Relaxed structures: SrNiGe2

One point defect at a time was put into SrNiGe2: Ge-on-Ni antisite; Ge vacancy; Sr vacancy. The perfect cell has 32 atoms. Its lattice was held, and the atoms relaxed.

SrNiGe2 (R-3m), relaxed in r2SCAN:
{"group": "R-3m", "cell": {"a": 4.03, "c": 17.246}, "sites": [["Ge", "6c", 0, 0, 0.2099], ["Ni", "3b", 0, 0, 0.5], ["Sr", "3a", 0, 0, 0]]}

SrNiGe2 (R-3m), relaxed in PBEsol:
{"group": "R-3m", "cell": {"a": 4.012, "c": 16.979}, "sites": [["Ge", "6c", 0, 0, 0.2106], ["Ni", "3b", 0, 0, 0.5], ["Sr", "3a", 0, 0, 0]]}

SrNiGe2 (R-3m), relaxed in r2SCAN+rVV10:
{"group": "R-3m", "cell": {"a": 4.017, "c": 17.13}, "sites": [["Ge", "6c", 0, 0, 0.2101], ["Ni", "3b", 0, 0, 0.5], ["Sr", "3a", 0, 0, 0]]}

A neutral Ge-on-Ni antisite in SrNiGe2 (R-3m), 32-atom cell, relaxed in r2SCAN:
{"group": "R-3m", "cell": {"a": 8.06, "c": 34.492}, "sites": [["Ge", "3b", 0, 0, 0.5], ["Ge", "6c", 0, 0, 0.1423], ["Ge", "6c", 0, 0, 0.3553], ["Ge", "18h", 0.0027, 0.5014, 0.6453], ["Ge", "18h", 0.0275, 0.5138, 0.8574], ["Ni", "3a", 0, 0, 0], ["Ni", "9d", 0, 0.5, 0.5], ["Ni", "9e", 0, 0.5, 0], ["Sr", "6c", 0, 0, 0.2553], ["Sr", "18h", 0.0023, 0.5011, 0.2495]]}

A neutral Ge-on-Ni antisite in SrNiGe2 (R-3m), 32-atom cell, relaxed in PBEsol:
{"group": "R-3m", "cell": {"a": 8.024, "c": 33.957}, "sites": [["Ge", "3a", 0, 0, 0], ["Ge", "6c", 0, 0, 0.1443], ["Ge", "6c", 0, 0, 0.3582], ["Ge", "18h", 0.0025, 0.5013, 0.1449], ["Ge", "18h", 0.0268, 0.5134, 0.3576], ["Ni", "3b", 0, 0, 0.5], ["Ni", "9d", 0, 0.5, 0.5], ["Ni", "9e", 0, 0.5, 0], ["Sr", "6c", 0, 0, 0.2449], ["Sr", "18h", 0.0025, 0.5013, 0.7495]]}

A neutral Ge-on-Ni antisite in SrNiGe2 (R-3m), 32-atom cell, relaxed in r2SCAN+rVV10:
{"group": "R-3m", "cell": {"a": 8.035, "c": 34.261}, "sites": [["Ge", "3b", 0, 0, 0.5], ["Ge", "6c", 0, 0, 0.1422], ["Ge", "6c", 0, 0, 0.3554], ["Ge", "18h", 0.0027, 0.5014, 0.6452], ["Ge", "18h", 0.0271, 0.5136, 0.8575], ["Ni", "3a", 0, 0, 0], ["Ni", "9d", 0, 0.5, 0.5], ["Ni", "9e", 0, 0.5, 0], ["Sr", "6c", 0, 0, 0.2551], ["Sr", "18h", 0.0024, 0.5012, 0.2495]]}

A neutral Ge vacancy in SrNiGe2 (R-3m), 32-atom cell, relaxed in r2SCAN:
{"group": "R3m", "cell": {"a": 8.06, "c": 34.492}, "sites": [["Ge", "3a", 0, 0, 0.1057], ["Ge", "3a", 0, 0, 0.3957], ["Ge", "3a", 0, 0, 0.6046], ["Ge", "9b", 0.0053, 0.5026, 0.8951], ["Ge", "9b", 0.0083, 0.5041, 0.6013], ["Ge", "9b", 0.1672, 0.3345, 0.4387], ["Ge", "9b", 0.1674, 0.3347, 0.7284], ["Ni", "3a", 0, 0, 0.2556], ["Ni", "3a", 0, 0, 0.7506], ["Ni", "9b", 0.0072, 0.5036, 0.2514], ["Ni", "9b", 0.1669, 0.3338, 0.0832], ["Sr", "3a", 0, 0, 0.5011], ["Sr", "3a", 0, 0, 0.9982], ["Sr", "9b", 0.0032, 0.5016, 0.9992], ["Sr", "9b", 0.1674, 0.3349, 0.8341]]}

A neutral Ge vacancy in SrNiGe2 (R-3m), 32-atom cell, relaxed in PBEsol:
{"group": "R3m", "cell": {"a": 8.024, "c": 33.957}, "sites": [["Ge", "3a", 0, 0, 0.3948], ["Ge", "3a", 0, 0, 0.6047], ["Ge", "3a", 0, 0, 0.8938], ["Ge", "9b", 0.0007, 0.5003, 0.8943], ["Ge", "9b", 0.0011, 0.5005, 0.6053], ["Ge", "9b", 0.1694, 0.3388, 0.4385], ["Ge", "9b", 0.1714, 0.3429, 0.7317], ["Ni", "3a", 0, 0, 0.2494], ["Ni", "3a", 0, 0, 0.7446], ["Ni", "9b", 0.0003, 0.5001, 0.2502], ["Ni", "9b", 0.1702, 0.3404, 0.0822], ["Sr", "3a", 0, 0, 0.0015], ["Sr", "3a", 0, 0, 0.4989], ["Sr", "9b", 0.1667, 0.3334, 0.8326], ["Sr", "9b", 0.1685, 0.3369, 0.3341]]}

A neutral Ge vacancy in SrNiGe2 (R-3m), 32-atom cell, relaxed in r2SCAN+rVV10:
{"group": "R3m", "cell": {"a": 8.035, "c": 34.261}, "sites": [["Ge", "3a", 0, 0, 0.1059], ["Ge", "3a", 0, 0, 0.3955], ["Ge", "3a", 0, 0, 0.6046], ["Ge", "9b", 0.0052, 0.5026, 0.895], ["Ge", "9b", 0.0085, 0.5042, 0.6015], ["Ge", "9b", 0.1672, 0.3344, 0.4388], ["Ge", "9b", 0.1673, 0.3347, 0.7283], ["Ni", "3a", 0, 0, 0.2555], ["Ni", "3a", 0, 0, 0.7506], ["Ni", "9b", 0.0066, 0.5033, 0.2512], ["Ni", "9b", 0.1669, 0.3337, 0.0832], ["Sr", "3a", 0, 0, 0.5011], ["Sr", "3a", 0, 0, 0.9983], ["Sr", "9b", 0.0032, 0.5016, 0.9992], ["Sr", "9b", 0.1669, 0.3339, 0.8342]]}

A neutral Sr vacancy in SrNiGe2 (R-3m), 32-atom cell, relaxed in r2SCAN:
{"group": "R-3m", "cell": {"a": 8.06, "c": 34.492}, "sites": [["Ge", "6c", 0, 0, 0.105], ["Ge", "6c", 0, 0, 0.3958], ["Ge", "18h", 0.0034, 0.5017, 0.8955], ["Ge", "18h", 0.0098, 0.5049, 0.6054], ["Ni", "6c", 0, 0, 0.2521], ["Ni", "18h", 0.0006, 0.5003, 0.2495], ["Sr", "3b", 0, 0, 0.5], ["Sr", "9d", 0, 0.5, 0.5], ["Sr", "9e", 0, 0.5, 0]]}

A neutral Sr vacancy in SrNiGe2 (R-3m), 32-atom cell, relaxed in PBEsol:
{"group": "R-3m", "cell": {"a": 8.024, "c": 33.957}, "sites": [["Ge", "6c", 0, 0, 0.1057], ["Ge", "6c", 0, 0, 0.3955], ["Ge", "18h", 0.0047, 0.5023, 0.8955], ["Ge", "18h", 0.0123, 0.5062, 0.6064], ["Ni", "6c", 0, 0, 0.2529], ["Ni", "18h", 0.0007, 0.5003, 0.2492], ["Sr", "3b", 0, 0, 0.5], ["Sr", "9d", 0, 0.5, 0.5], ["Sr", "9e", 0, 0.5, 0]]}

A neutral Sr vacancy in SrNiGe2 (R-3m), 32-atom cell, relaxed in r2SCAN+rVV10:
{"group": "R-3m", "cell": {"a": 8.035, "c": 34.261}, "sites": [["Ge", "6c", 0, 0, 0.1052], ["Ge", "6c", 0, 0, 0.3957], ["Ge", "18h", 0.0038, 0.5019, 0.8955], ["Ge", "18h", 0.011, 0.5055, 0.6058], ["Ni", "6c", 0, 0, 0.2525], ["Ni", "18h", 0.0006, 0.5003, 0.2495], ["Sr", "3b", 0, 0, 0.5], ["Sr", "9d", 0, 0.5, 0.5], ["Sr", "9e", 0, 0.5, 0]]}
